Relaxed structures: Ti3TaNb3C7

The amount of N in Ti3TaNb3C7 was varied, by putting it in place of one C atom (site 5 of 7) in cells of 42 and 14 atoms. In each cell the atoms and the lattice relaxed.

Ti3TaNb3C7 (R3m), relaxed in HSE12s:
{"group": "R3m", "cell": {"a": 3.104, "c": 53.08}, "sites": [["C", "3a", 0, 0, 0.0722], ["C", "3a", 0, 0, 0.2135], ["C", "3a", 0, 0, 0.3568], ["C", "3a", 0, 0, 0.5004], ["C", "3a", 0, 0, 0.6414], ["C", "3a", 0, 0, 0.7874], ["C", "3a", 0, 0, 0.9284], ["Nb", "3a", 0, 0, 0.4298], ["Nb", "3a", 0, 0, 0.7144], ["Nb", "3a", 0, 0, 0.9992], ["Ta", "3a", 0, 0, 0.5709], ["Ti", "3a", 0, 0, 0.144], ["Ti", "3a", 0, 0, 0.2852], ["Ti", "3a", 0, 0, 0.8565]]}

N substituting for C (site 5 of 7) in Ti3TaNb3C7 (R3m), 4.76% N, relaxed in r2SCAN:
42
Lattice="-4.6845 2.7037 0.0012 4.6852 2.705 -0.0024 -1.5548 -0.8977 -17.8219" pbc="T T T"
C -1.555 0.907 -16.567
C -3.115 3.609 -16.567
C 0.005 3.608 -16.568
Nb 0.007 0.004 -15.275
Nb 1.569 2.709 -15.277
Nb -1.557 2.706 -15.215
C -3.122 1.803 -13.952
C 0.012 1.803 -13.952
C 3.13 1.813 -13.953
Nb -1.557 0.867 -12.665
Nb 1.534 0.923 -12.666
Nb 0.041 3.629 -12.669
C 0.005 0.002 -11.359
N -1.556 2.707 -11.366
C 1.567 2.708 -11.36
Ti -3.129 1.799 -10.105
Ti 0.012 1.8 -10.109
Ti 3.127 1.815 -10.11
C -1.559 0.902 -8.899
C 1.564 0.904 -8.901
C 0.005 3.609 -8.901
Ti 0.002 0.002 -7.662
Ti -1.559 2.706 -7.672
Ti 1.564 2.705 -7.664
C -3.123 1.803 -6.4
C 0.004 1.804 -6.402
C 3.126 1.806 -6.403
Ta -1.559 0.903 -5.129
Ta 1.565 0.903 -5.13
Ta 0.003 3.607 -5.133
C 0.002 0.001 -3.846
C -1.56 2.705 -3.847
C 1.564 2.705 -3.847
Ti -3.125 1.801 -2.581
Ti 0.001 1.806 -2.583
Ti -1.558 4.507 -2.583
C -1.561 0.901 -1.353
C 1.562 0.902 -1.354
C 0.001 3.606 -1.358
Nb -1.552 2.709 -0.059
Nb 1.554 2.709 -0.058
Nb 0 5.4 -0.058

N substituting for C (site 5 of 7) in Ti3TaNb3C7 (R3m), 4.76% N, relaxed in PBEsol:
42
Lattice="-4.6519 2.6857 0.0012 4.652 2.6858 -0.0024 -1.5438 -0.8913 -17.688" pbc="T T T"
C -1.544 0.901 -16.443
C -3.093 3.584 -16.443
C 0.004 3.583 -16.444
Nb 0.006 0.004 -15.151
Nb 1.557 2.689 -15.152
Nb -1.546 2.688 -15.119
C -3.1 1.791 -13.845
C 0.01 1.791 -13.846
C 3.107 1.799 -13.847
Nb -1.545 0.875 -12.563
Nb 1.535 0.91 -12.564
Nb 0.027 3.597 -12.566
C 0.005 0.003 -11.269
N -1.546 2.689 -11.271
C 1.555 2.689 -11.27
Ti -3.101 1.79 -10.031
Ti 0.006 1.791 -10.034
Ti 3.105 1.795 -10.036
C -1.548 0.896 -8.832
C 1.552 0.898 -8.833
C 0.005 3.584 -8.834
Ti 0.002 0.002 -7.608
Ti -1.548 2.687 -7.613
Ti 1.553 2.687 -7.61
C -3.1 1.791 -6.363
C 0.003 1.791 -6.365
C 3.104 1.793 -6.366
Ta -1.548 0.897 -5.092
Ta 1.553 0.897 -5.093
Ta 0.003 3.583 -5.095
C 0.002 0.001 -3.81
C -1.549 2.687 -3.812
C 1.552 2.687 -3.811
Ti -3.102 1.79 -2.564
Ti 0.001 1.792 -2.566
Ti -1.549 4.476 -2.566
C -1.551 0.895 -1.346
C 1.551 0.895 -1.347
C 0.001 3.581 -1.349
Nb -4.652 2.682 -0.056
Nb -1.546 2.688 -0.058
Nb 1.547 2.687 -0.058

N substituting for C (site 5 of 7) in Ti3TaNb3C7 (R3m), 4.76% N, relaxed in HSE06:
42
Lattice="-4.6574 2.688 0.0012 4.6583 2.6895 -0.0023 -1.5462 -0.8927 -17.7248" pbc="T T T"
C -1.546 0.902 -16.473
C -3.096 3.587 -16.473
C 0.004 3.587 -16.474
Nb 0.007 0.004 -15.199
Nb 1.56 2.693 -15.201
Nb -1.549 2.69 -15.12
C -3.107 1.791 -13.878
C 0.014 1.792 -13.879
C 3.112 1.805 -13.88
Nb -1.549 0.857 -12.601
Nb 1.521 0.919 -12.602
Nb 0.046 3.611 -12.605
C 0.005 0.002 -11.294
N -1.548 2.691 -11.307
C 1.557 2.692 -11.295
Ti -3.114 1.787 -10.057
Ti 0.014 1.788 -10.062
Ti 3.109 1.807 -10.064
C -1.55 0.897 -8.855
C 1.555 0.898 -8.856
C 0.005 3.588 -8.857
Ti 0.001 0.002 -7.621
Ti -1.55 2.69 -7.634
Ti 1.555 2.689 -7.623
C -3.105 1.792 -6.376
C 0.005 1.793 -6.378
C 3.108 1.796 -6.379
Ta -1.55 0.898 -5.099
Ta 1.556 0.898 -5.1
Ta 0.003 3.586 -5.106
C 0.002 0.001 -3.812
C -1.551 2.689 -3.815
C 1.555 2.69 -3.814
Ti -3.11 1.789 -2.561
Ti 0.002 1.798 -2.563
Ti -1.547 4.479 -2.563
C 0.001 3.585 -1.351
C -1.553 0.896 -1.343
C 1.553 0.896 -1.344
Nb -1.539 2.696 -0.05
Nb 1.54 2.695 -0.049
Nb 0 5.363 -0.049

N substituting for C (site 5 of 7) in Ti3TaNb3C7 (R3m), 4.76% N, relaxed in HSE12s:
42
Lattice="-4.649 2.6831 0.001 4.6499 2.6846 -0.0019 -1.5444 -0.8917 -17.6977" pbc="T T T"
C -1.544 0.9 -16.447
C -3.091 3.58 -16.447
C 0.003 3.58 -16.448
Nb 0.007 0.003 -15.176
Nb 1.556 2.688 -15.177
Nb -1.546 2.686 -15.097
C -3.102 1.787 -13.857
C 0.013 1.788 -13.857
C 3.105 1.801 -13.858
Nb -1.547 0.853 -12.584
Nb 1.515 0.918 -12.585
Nb 0.045 3.604 -12.587
C 0.004 0.002 -11.275
N -1.546 2.686 -11.288
C 1.554 2.686 -11.276
Ti -3.107 1.784 -10.044
Ti 0.013 1.786 -10.048
Ti 3.103 1.802 -10.049
C -1.548 0.895 -8.843
C 1.552 0.896 -8.844
C 0.004 3.581 -8.845
Ti 0.001 0.001 -7.61
Ti -1.548 2.685 -7.622
Ti 1.552 2.684 -7.611
C -3.1 1.788 -6.369
C 0.004 1.79 -6.371
C 3.102 1.793 -6.372
Ta -1.548 0.896 -5.091
Ta 1.552 0.896 -5.092
Ta 0.002 3.58 -5.098
C 0.001 0.001 -3.804
C -1.548 2.684 -3.806
C 1.552 2.685 -3.805
Ti -3.103 1.786 -2.558
Ti 0.002 1.794 -2.559
Ti -1.544 4.472 -2.559
C -1.55 0.894 -1.341
C 1.55 0.895 -1.342
C 0.001 3.579 -1.348
Nb -1.537 2.69 -0.047
Nb 1.538 2.69 -0.046
Nb 0 5.354 -0.046

N substituting for C (site 5 of 7) in Ti3TaNb3C7 (R3m), 14.3% N, relaxed in r2SCAN:
14
Lattice="1.558 2.6985 0 -1.558 2.6985 0 0 -1.799 17.8162" pbc="T T T"
C 0 1.799 1.265
Nb 0 3.598 2.585
C 0 0 3.879
Nb 0 1.799 5.136
N 0 3.598 6.462
Ti 0 0 7.736
C 0 1.799 8.895
Ti 0 3.598 10.154
C 0 0 11.41
Ta 0 1.799 12.678
C 0 3.598 13.967
Ti 0 0 15.237
C 0 1.799 16.462
Nb 0 3.598 17.755

N substituting for C (site 5 of 7) in Ti3TaNb3C7 (R3m), 14.3% N, relaxed in PBEsol:
14
Lattice="1.5475 2.6803 0 -1.5475 2.6803 0 0 -1.7869 17.6793" pbc="T T T"
C 0 1.787 1.255
Nb 0 3.574 2.561
C 0 0 3.851
Nb 0 1.787 5.112
N 0 3.574 6.42
Ti 0 0 7.664
C 0 1.787 8.83
Ti 0 3.574 10.071
C 0 0 11.311
Ta 0 1.787 12.58
C 0 3.574 13.867
Ti 0 0 15.117
C 0 1.787 16.333
Nb 0 3.574 17.622

N substituting for C (site 5 of 7) in Ti3TaNb3C7 (R3m), 14.3% N, relaxed in HSE06:
14
Lattice="1.549 2.6829 0 -1.549 2.6829 0 0 -1.7886 17.7157" pbc="T T T"
C 0 1.789 1.259
Nb 0 3.577 2.578
C 0 0 3.854
Nb 0 1.789 5.095
N 0 3.577 6.431
Ti 0 0 7.681
C 0 1.789 8.839
Ti 0 3.577 10.095
C 0 0 11.334
Ta 0 1.789 12.606
C 0 3.577 13.899
Ti 0 0 15.157
C 0 1.789 16.372
Nb 0 3.577 17.667

N substituting for C (site 5 of 7) in Ti3TaNb3C7 (R3m), 14.3% N, relaxed in HSE12s:
14
Lattice="1.5458 2.6773 0 -1.5458 2.6773 0 0 -1.7849 17.6888" pbc="T T T"
C 0 1.785 1.258
Nb 0 3.57 2.572
C 0 0 3.849
Nb 0 1.785 5.089
N 0 3.57 6.425
Ti 0 0 7.666
C 0 1.785 8.824
Ti 0 3.57 10.08
C 0 0 11.312
Ta 0 1.785 12.587
C 0 3.57 13.88
Ti 0 0 15.132
C 0 1.785 16.347
Nb 0 3.57 17.643
